Relaxed structures: Sc4CSeS2

Biaxial strain was applied to Sc4CSeS2 in the (001) plane. Positive strain is tensile. Indices refer to the conventional cell of the ordered crystal (P-1). The atoms and the rest of the lattice relaxed, so that the only stress is the imposed one.

Sc4CSeS2 (P-1), relaxed in HSE06:
{"group": "P-1", "cell": {"a": 7.151, "b": 7.241, "c": 7.306, "alpha": 90.2, "beta": 119.29, "gamma": 119.57}, "sites": [["C", "1g", 0, 0.5, 0.5], ["C", "1h", 0.5, 0.5, 0.5], ["S", "1a", 0, 0, 0], ["S", "1b", 0, 0, 0.5], ["S", "1c", 0, 0.5, 0], ["S", "1f", 0.5, 0, 0.5], ["Sc", "2i", 0.0102, 0.7297, 0.2812], ["Sc", "2i", 0.0416, 0.2888, 0.2886], ["Sc", "2i", 0.4622, 0.7133, 0.7063], ["Sc", "2i", 0.4993, 0.2717, 0.7173], ["Se", "1d", 0.5, 0, 0], ["Se", "1e", 0.5, 0.5, 0]]}

Sc4CSeS2 (P-1), -2.4% biaxial strain in the (001) plane, relaxed in r2SCAN:
{"group": "P-1", "cell": {"a": 7.008, "b": 7.091, "c": 7.346, "alpha": 90.09, "beta": 118.47, "gamma": 119.59}, "sites": [["C", "1g", 0, 0.5, 0.5], ["C", "1h", 0.5, 0.5, 0.5], ["S", "1a", 0, 0, 0], ["S", "1b", 0, 0, 0.5], ["S", "1c", 0, 0.5, 0], ["S", "1f", 0.5, 0, 0.5], ["Sc", "2i", 0.0107, 0.7333, 0.2794], ["Sc", "2i", 0.0405, 0.287, 0.2888], ["Sc", "2i", 0.4626, 0.7148, 0.7061], ["Sc", "2i", 0.4977, 0.2686, 0.7183], ["Se", "1d", 0.5, 0, 0], ["Se", "1e", 0.5, 0.5, 0]]}

Sc4CSeS2 (P-1), -2.4% biaxial strain in the (001) plane, relaxed in PBEsol:
{"group": "P-1", "cell": {"a": 6.926, "b": 7.003, "c": 7.275, "alpha": 90.06, "beta": 118.41, "gamma": 119.61}, "sites": [["C", "1g", 0, 0.5, 0.5], ["C", "1h", 0.5, 0.5, 0.5], ["S", "1a", 0, 0, 0], ["S", "1b", 0, 0, 0.5], ["S", "1c", 0, 0.5, 0], ["S", "1f", 0.5, 0, 0.5], ["Sc", "2i", 0.011, 0.7349, 0.2785], ["Sc", "2i", 0.0397, 0.2859, 0.288], ["Sc", "2i", 0.4637, 0.716, 0.7069], ["Sc", "2i", 0.4972, 0.2673, 0.7188], ["Se", "1d", 0.5, 0, 0], ["Se", "1e", 0.5, 0.5, 0]]}

Sc4CSeS2 (P-1), -2.4% biaxial strain in the (001) plane, relaxed in HSE06:
{"group": "P-1", "cell": {"a": 6.98, "b": 7.067, "c": 7.326, "alpha": 90.11, "beta": 118.43, "gamma": 119.57}, "sites": [["C", "1g", 0, 0.5, 0.5], ["C", "1h", 0.5, 0.5, 0.5], ["S", "1a", 0, 0, 0], ["S", "1b", 0, 0, 0.5], ["S", "1c", 0, 0.5, 0], ["S", "1f", 0.5, 0, 0.5], ["Sc", "2i", 0.0112, 0.7336, 0.2801], ["Sc", "2i", 0.0414, 0.2879, 0.2896], ["Sc", "2i", 0.4615, 0.7139, 0.7052], ["Sc", "2i", 0.4972, 0.2683, 0.7176], ["Se", "1d", 0.5, 0, 0], ["Se", "1e", 0.5, 0.5, 0]]}

Sc4CSeS2 (P-1), -1.2% biaxial strain in the (001) plane, relaxed in r2SCAN:
{"group": "P-1", "cell": {"a": 7.094, "b": 7.178, "c": 7.335, "alpha": 90.13, "beta": 118.91, "gamma": 119.59}, "sites": [["C", "1g", 0, 0.5, 0.5], ["C", "1h", 0.5, 0.5, 0.5], ["S", "1a", 0, 0, 0], ["S", "1b", 0, 0, 0.5], ["S", "1c", 0, 0.5, 0], ["S", "1f", 0.5, 0, 0.5], ["Sc", "2i", 0.0104, 0.7316, 0.28], ["Sc", "2i", 0.0406, 0.2874, 0.2882], ["Sc", "2i", 0.4629, 0.7146, 0.7066], ["Sc", "2i", 0.4986, 0.2701, 0.7181], ["Se", "1d", 0.5, 0, 0], ["Se", "1e", 0.5, 0.5, 0]]}

Sc4CSeS2 (P-1), -1.2% biaxial strain in the (001) plane, relaxed in PBEsol:
{"group": "P-1", "cell": {"a": 7.011, "b": 7.089, "c": 7.26, "alpha": 90.09, "beta": 118.86, "gamma": 119.61}, "sites": [["C", "1g", 0, 0.5, 0.5], ["C", "1h", 0.5, 0.5, 0.5], ["S", "1a", 0, 0, 0], ["S", "1b", 0, 0, 0.5], ["S", "1c", 0, 0.5, 0], ["S", "1f", 0.5, 0, 0.5], ["Sc", "2i", 0.0107, 0.7334, 0.2789], ["Sc", "2i", 0.0398, 0.2863, 0.2875], ["Sc", "2i", 0.464, 0.7158, 0.7074], ["Sc", "2i", 0.4981, 0.2687, 0.7187], ["Se", "1d", 0.5, 0, 0], ["Se", "1e", 0.5, 0.5, 0]]}

Sc4CSeS2 (P-1), -1.2% biaxial strain in the (001) plane, relaxed in HSE06:
{"group": "P-1", "cell": {"a": 7.066, "b": 7.154, "c": 7.315, "alpha": 90.15, "beta": 118.86, "gamma": 119.57}, "sites": [["C", "1g", 0, 0.5, 0.5], ["C", "1h", 0.5, 0.5, 0.5], ["S", "1a", 0, 0, 0], ["S", "1b", 0, 0, 0.5], ["S", "1c", 0, 0.5, 0], ["S", "1f", 0.5, 0, 0.5], ["Sc", "2i", 0.0108, 0.7317, 0.2806], ["Sc", "2i", 0.0415, 0.2884, 0.2891], ["Sc", "2i", 0.4618, 0.7136, 0.7057], ["Sc", "2i", 0.4982, 0.27, 0.7174], ["Se", "1d", 0.5, 0, 0], ["Se", "1e", 0.5, 0.5, 0]]}

Sc4CSeS2 (P-1), +1.2% biaxial strain in the (001) plane, relaxed in r2SCAN:
{"group": "P-1", "cell": {"a": 7.266, "b": 7.318, "c": 7.352, "alpha": 60.37, "beta": 60.41, "gamma": 60.24}, "sites": [["C", "1g", 0, 0.5, 0.5], ["C", "1h", 0.5, 0.5, 0.5], ["S", "1a", 0, 0, 0], ["S", "1b", 0, 0, 0.5], ["S", "1c", 0, 0.5, 0], ["S", "1e", 0.5, 0.5, 0], ["Sc", "2i", 0.2171, 0.2824, 0.2733], ["Sc", "2i", 0.2441, 0.2917, 0.7145], ["Sc", "2i", 0.2462, 0.7132, 0.288], ["Sc", "2i", 0.2718, 0.7186, 0.7278], ["Se", "1d", 0.5, 0, 0], ["Se", "1f", 0.5, 0, 0.5]]}

Sc4CSeS2 (P-1), +1.2% biaxial strain in the (001) plane, relaxed in PBEsol:
{"group": "P-1", "cell": {"a": 7.181, "b": 7.234, "c": 7.262, "alpha": 60.43, "beta": 60.39, "gamma": 60.24}, "sites": [["C", "1g", 0, 0.5, 0.5], ["C", "1h", 0.5, 0.5, 0.5], ["S", "1a", 0, 0, 0], ["S", "1b", 0, 0, 0.5], ["S", "1c", 0, 0.5, 0], ["S", "1e", 0.5, 0.5, 0], ["Sc", "2i", 0.2185, 0.2813, 0.2717], ["Sc", "2i", 0.2438, 0.2911, 0.7156], ["Sc", "2i", 0.2462, 0.714, 0.287], ["Sc", "2i", 0.27, 0.7201, 0.7299], ["Se", "1d", 0.5, 0, 0], ["Se", "1f", 0.5, 0, 0.5]]}

Sc4CSeS2 (P-1), +1.2% biaxial strain in the (001) plane, relaxed in HSE06:
{"group": "P-1", "cell": {"a": 7.237, "b": 7.3, "c": 7.328, "alpha": 90.26, "beta": 119.57, "gamma": 119.72}, "sites": [["C", "1g", 0, 0.5, 0.5], ["C", "1h", 0.5, 0.5, 0.5], ["S", "1c", 0, 0.5, 0], ["S", "1d", 0.5, 0, 0], ["S", "1e", 0.5, 0.5, 0], ["S", "1f", 0.5, 0, 0.5], ["Sc", "2i", 0.0003, 0.7171, 0.2735], ["Sc", "2i", 0.0372, 0.2929, 0.2868], ["Sc", "2i", 0.4584, 0.7121, 0.7109], ["Sc", "2i", 0.4902, 0.7181, 0.2723], ["Se", "1a", 0, 0, 0], ["Se", "1b", 0, 0, 0.5]]}

Sc4CSeS2 (P-1), +2.4% biaxial strain in the (001) plane, relaxed in r2SCAN:
{"group": "P-1", "cell": {"a": 7.312, "b": 7.313, "c": 7.363, "alpha": 60.94, "beta": 60.92, "gamma": 60.36}, "sites": [["C", "1f", 0.5, 0, 0.5], ["C", "1g", 0, 0.5, 0.5], ["S", "1a", 0, 0, 0], ["S", "1b", 0, 0, 0.5], ["S", "1d", 0.5, 0, 0], ["S", "1e", 0.5, 0.5, 0], ["Sc", "2i", 0.2165, 0.7269, 0.2742], ["Sc", "2i", 0.2507, 0.2442, 0.7146], ["Sc", "2i", 0.2523, 0.2454, 0.2882], ["Sc", "2i", 0.2735, 0.7841, 0.725], ["Se", "1c", 0, 0.5, 0], ["Se", "1h", 0.5, 0.5, 0.5]]}

Sc4CSeS2 (P-1), +2.4% biaxial strain in the (001) plane, relaxed in PBEsol:
{"group": "P-1", "cell": {"a": 7.222, "b": 7.224, "c": 7.279, "alpha": 60.91, "beta": 60.89, "gamma": 60.4}, "sites": [["C", "1f", 0.5, 0, 0.5], ["C", "1g", 0, 0.5, 0.5], ["S", "1a", 0, 0, 0], ["S", "1b", 0, 0, 0.5], ["S", "1d", 0.5, 0, 0], ["S", "1e", 0.5, 0.5, 0], ["Sc", "2i", 0.2186, 0.7289, 0.272], ["Sc", "2i", 0.2505, 0.2439, 0.7156], ["Sc", "2i", 0.2525, 0.2454, 0.2872], ["Sc", "2i", 0.2721, 0.7826, 0.7267], ["Se", "1c", 0, 0.5, 0], ["Se", "1h", 0.5, 0.5, 0.5]]}

Sc4CSeS2 (P-1), +2.4% biaxial strain in the (001) plane, relaxed in HSE06:
{"group": "P-1", "cell": {"a": 7.294, "b": 7.295, "c": 7.345, "alpha": 60.88, "beta": 60.86, "gamma": 60.26}, "sites": [["C", "1f", 0.5, 0, 0.5], ["C", "1g", 0, 0.5, 0.5], ["S", "1a", 0, 0, 0], ["S", "1b", 0, 0, 0.5], ["S", "1d", 0.5, 0, 0], ["S", "1e", 0.5, 0.5, 0], ["Sc", "2i", 0.2161, 0.7265, 0.2746], ["Sc", "2i", 0.2505, 0.2445, 0.7132], ["Sc", "2i", 0.2522, 0.2455, 0.2894], ["Sc", "2i", 0.274, 0.7845, 0.7247], ["Se", "1c", 0, 0.5, 0], ["Se", "1h", 0.5, 0.5, 0.5]]}

Sc4CSeS2 (P-1), +2.4% biaxial strain in the (001) plane, other dimensions held, relaxed in r2SCAN:
{"group": "P-1", "cell": {"a": 7.352, "b": 7.383, "c": 7.44, "alpha": 90.18, "beta": 119.59, "gamma": 119.86}, "sites": [["C", "1g", 0, 0.5, 0.5], ["C", "1h", 0.5, 0.5, 0.5], ["S", "1c", 0, 0.5, 0], ["S", "1d", 0.5, 0, 0], ["S", "1e", 0.5, 0.5, 0], ["S", "1f", 0.5, 0, 0.5], ["Sc", "2i", 0.0008, 0.7167, 0.2746], ["Sc", "2i", 0.0365, 0.2923, 0.2865], ["Sc", "2i", 0.4586, 0.7127, 0.7112], ["Sc", "2i", 0.4905, 0.7173, 0.2738], ["Se", "1a", 0, 0, 0], ["Se", "1b", 0, 0, 0.5]]}

Sc4CSeS2 (P-1), +2.4% biaxial strain in the (001) plane, other dimensions held, relaxed in PBEsol:
{"group": "P-1", "cell": {"a": 7.267, "b": 7.302, "c": 7.348, "alpha": 90.13, "beta": 119.61, "gamma": 119.83}, "sites": [["C", "1g", 0, 0.5, 0.5], ["C", "1h", 0.5, 0.5, 0.5], ["S", "1c", 0, 0.5, 0], ["S", "1d", 0.5, 0, 0], ["S", "1e", 0.5, 0.5, 0], ["S", "1f", 0.5, 0, 0.5], ["Sc", "2i", 0.0004, 0.7177, 0.2729], ["Sc", "2i", 0.0357, 0.2918, 0.2855], ["Sc", "2i", 0.4593, 0.7133, 0.7121], ["Sc", "2i", 0.4902, 0.7189, 0.2716], ["Se", "1a", 0, 0, 0], ["Se", "1b", 0, 0, 0.5]]}

Sc4CSeS2 (P-1), +2.4% biaxial strain in the (001) plane, other dimensions held, relaxed in HSE06:
{"group": "P-1", "cell": {"a": 7.323, "b": 7.362, "c": 7.415, "alpha": 90.2, "beta": 119.57, "gamma": 119.81}, "sites": [["C", "1g", 0, 0.5, 0.5], ["C", "1h", 0.5, 0.5, 0.5], ["S", "1c", 0, 0.5, 0], ["S", "1d", 0.5, 0, 0], ["S", "1e", 0.5, 0.5, 0], ["S", "1f", 0.5, 0, 0.5], ["Sc", "2i", 0.0006, 0.7162, 0.2749], ["Sc", "2i", 0.0381, 0.2936, 0.288], ["Sc", "2i", 0.4575, 0.7114, 0.7099], ["Sc", "2i", 0.4904, 0.7168, 0.2741], ["Se", "1a", 0, 0, 0], ["Se", "1b", 0, 0, 0.5]]}
